Relaxed structures: TaS2

A uniaxial stress strained TaS2 along [11-20]. Positive strain is tensile. The atoms and the rest of the lattice relaxed, so that the only stress is the imposed one.

TaS2 (P-3m1), -2% uniaxial strain along [11-20], relaxed in r2SCAN+D3(BJ) (VASP):
{"group": "C2/m", "cell": {"a": 5.857, "b": 3.296, "c": 5.935, "beta": 90.58}, "sites": [["S", "4i", 0.1667, 0.5, 0.7425], ["Ta", "2a", 0, 0, 0]]}

TaS2 (P-3m1), -2% uniaxial strain along [11-20], relaxed in rev-vdW-DF2 (VASP):
{"group": "C2/m", "cell": {"a": 5.824, "b": 3.283, "c": 5.916, "beta": 90.55}, "sites": [["S", "4i", 0.1667, 0.5, 0.7369], ["Ta", "2a", 0, 0, 0]]}

TaS2 (P-3m1), -1% uniaxial strain along [11-20], relaxed in r2SCAN+D3(BJ) (VASP):
{"group": "C2/m", "cell": {"a": 5.841, "b": 3.33, "c": 5.925, "beta": 90.3}, "sites": [["S", "4i", 0.1667, 0.5, 0.7429], ["Ta", "2a", 0, 0, 0]]}

TaS2 (P-3m1), -1% uniaxial strain along [11-20], relaxed in rev-vdW-DF2 (VASP):
{"group": "C2/m", "cell": {"a": 5.813, "b": 3.316, "c": 5.904, "beta": 90.28}, "sites": [["S", "4i", 0.1667, 0.5, 0.7374], ["Ta", "2a", 0, 0, 0]]}

TaS2 (P-3m1), +1% uniaxial strain along [11-20], relaxed in r2SCAN+D3(BJ) (VASP):
{"group": "C2/m", "cell": {"a": 5.812, "b": 3.397, "c": 5.906, "beta": 90.29}, "sites": [["S", "4i", 0.1666, 0.5, 0.2561], ["Ta", "2a", 0, 0, 0]]}

TaS2 (P-3m1), +1% uniaxial strain along [11-20], relaxed in rev-vdW-DF2 (VASP):
{"group": "C2/m", "cell": {"a": 5.791, "b": 3.383, "c": 5.882, "beta": 90.27}, "sites": [["S", "4i", 0.1666, 0.5, 0.2615], ["Ta", "2a", 0, 0, 0]]}

TaS2 (P-3m1), +2% uniaxial strain along [11-20], relaxed in r2SCAN+D3(BJ) (VASP):
{"group": "C2/m", "cell": {"a": 5.799, "b": 3.431, "c": 5.895, "beta": 90.58}, "sites": [["S", "4i", 0.1666, 0.5, 0.2555], ["Ta", "2a", 0, 0, 0]]}

TaS2 (P-3m1), +2% uniaxial strain along [11-20], relaxed in rev-vdW-DF2 (VASP):
{"group": "C2/m", "cell": {"a": 5.78, "b": 3.417, "c": 5.868, "beta": 90.56}, "sites": [["S", "4i", 0.1666, 0.5, 0.2611], ["Ta", "2a", 0, 0, 0]]}

TaS2 (P-3m1), +2% uniaxial strain along [11-20], other dimensions held, relaxed in r2SCAN+D3(BJ) (VASP):
{"group": "C2/m", "cell": {"a": 5.826, "b": 3.431, "c": 5.916, "beta": 90.0}, "sites": [["S", "4i", 0.1645, 0.5, 0.7458], ["Ta", "2a", 0, 0, 0]]}

TaS2 (P-3m1), +2% uniaxial strain along [11-20], other dimensions held, relaxed in rev-vdW-DF2 (VASP):
{"group": "C2/m", "cell": {"a": 5.802, "b": 3.417, "c": 5.893, "beta": 90.0}, "sites": [["S", "4i", 0.1646, 0.5, 0.7404], ["Ta", "2a", 0, 0, 0]]}
